HfAuSi (P-6m2)

HfAuSi was modelled from ScAuSi (P-6m2) by replacing Sc by Hf.

The geometry is from PBEsol (VASP, 500 eV cutoff) under symmetry constraints. Single-point runs followed with the hybrid HSE06 (VASP). Values from the machine-learned potential SevenNet-0 and r2SCAN+rVV10 (VASP) follow a separate relaxation.

Computing times, on virtual CPUs of a shared AMD EPYC server
Method | k-points | One run
PBEsol (VASP) | 10×10×6 | 89 s on 1 CPU
r2SCAN+rVV10 (VASP) | 10×10×6 | 2.9 min on 2 CPUs
mBEEF (VASP) | 10×10×6 | 2.4 min on 2 CPUs
HSE06 (VASP) | 8×8×6 | 13 min on 16 CPUs
RPA@r2SCAN (VASP) | n/a | 32 min on 8 CPUs
SevenNet-0 | n/a | under 1 s on 1 CPU
One run is the wall time to compute the 6-atom cell from scratch, at fixed geometry with those k-points, plus any analysis of its bands, orbitals and charges, which differs between methods. HSE06 (VASP) takes its exact exchange from every second k-point along each axis. The RPA's time for a cell covers about twenty starts of its program, on the primitive cell and several k-meshes, which count as one run.

A machine-learned potential finds that this structure, once disturbed, distorts and gains at least 28 meV per atom. HSE06 tends to make a metal's bands too wide and its moments too large, so a GGA is often nearer to measurement. The density of states is a broadened average over interpolated bands, and can be 20% or more from the value at the Fermi level itself.

The crystal is hexagonal (P-6m2). Its 6-atom cell in fractional coordinates:
a, b, c = 4.265, 4.265, 6.389 Å; α, β, γ = 90°, 90°, 120°
Si 0.3333 0.6667 0.75
Si 0.3333 0.6667 0.25
Hf 0 0 0
Hf 0 0 0.5
Au 0.6667 0.3333 0.25
Au 0.6667 0.3333 0.75

Property | PBEsol | HSE06 | SevenNet-0 | r2SCAN+rVV10
Formation energy (eV/atom) | −0.574 | n/a | −0.537 | −0.511
Volume per atom (Å³) | 16.77 | n/a | 17.76 | 16.97
Bulk modulus (GPa) | n/a | n/a | 150 | n/a
Density of states within 0.4 eV of E_F (states/eV per atom) | 0.45 | 0.33 | n/a | 0.43

It has no band gap in PBEsol, and the states at the Fermi level are mainly Hf d and Au d. It has none in HSE06 either.

At 0 K, SevenNet-0 finds it unstable, with imaginary vibration at the zone centre (down to 100i cm⁻¹). The RPA's numerical error is about 5 meV per atom in a crystal with a clear gap and 15 in one without, or at times three times that, so it doesn't resolve smaller differences. In RPA@r2SCAN (VASP), at the PBEsol geometry and so with some strain energy, this crystal's formation energy from the elements is −0.396 eV/atom.